Relaxed structures: UPdCu4

One point defect at a time was put into UPdCu4: Cu vacancy; Pd vacancy. The perfect cell has 24 atoms. In each cell the atoms and the lattice relaxed.

UPdCu4 (F-43m), relaxed in r2SCAN (VASP):
{"group": "F-43m", "cell": {"a": 6.976}, "sites": [["Cu", "16e", 0.1242, 0.1242, 0.6242], ["Pd", "4c", 0.25, 0.25, 0.25], ["U", "4a", 0, 0, 0]]}

A neutral Pd vacancy in UPdCu4 (F-43m), 24-atom cell, relaxed in r2SCAN (VASP):
{"group": "P-43m", "cell": {"a": 6.963}, "sites": [["Cu", "4e", 0.1253, 0.1253, 0.8747], ["Cu", "12i", 0.1256, 0.3734, 0.6266], ["Pd", "3d", 0, 0, 0.5], ["U", "4e", 0.2533, 0.2533, 0.2533]]}

A neutral Pd vacancy in UPdCu4 (F-43m), 24-atom cell, relaxed in PBEsol (VASP):
{"group": "P-43m", "cell": {"a": 6.919}, "sites": [["Cu", "4e", 0.1252, 0.1252, 0.8748], ["Cu", "12i", 0.1253, 0.3732, 0.6268], ["Pd", "3d", 0, 0, 0.5], ["U", "4e", 0.2538, 0.2538, 0.2538]]}
